Relaxed structures: Rh

Films of Rh with (001) faces were cut to different thicknesses. Each has the bulk's composition, and bare surfaces. The in-plane lattice was held at the bulk's, and all atoms relaxed.

The (001) surface of Rh (Fm-3m), 17.2 Å film, relaxed in PBE (VASP):
9
Lattice="2.7077 0 0 0 2.7077 0 0 0 28.317" pbc="T T F"
Rh 1.354 1.354 6.571
Rh 0 0 8.403
Rh 1.354 1.354 10.324
Rh 0 0 12.25
Rh 1.354 1.354 14.159
Rh 0 0 16.067
Rh 1.354 1.354 17.993
Rh 0 0 19.914
Rh 1.354 1.354 21.746

The (001) surface of Rh (Fm-3m), 23.0 Å film, relaxed in PBE (VASP):
12
Lattice="2.7077 0 0 0 2.7077 0 0 0 34.0609" pbc="T T F"
Rh 1.354 1.354 6.568
Rh 0 0 8.402
Rh 1.354 1.354 10.322
Rh 0 0 12.247
Rh 1.354 1.354 14.157
Rh 0 0 16.071
Rh 1.354 1.354 17.99
Rh 0 0 19.904
Rh 1.354 1.354 21.814
Rh 0 0 23.739
Rh 1.354 1.354 25.659
Rh 0 0 27.493
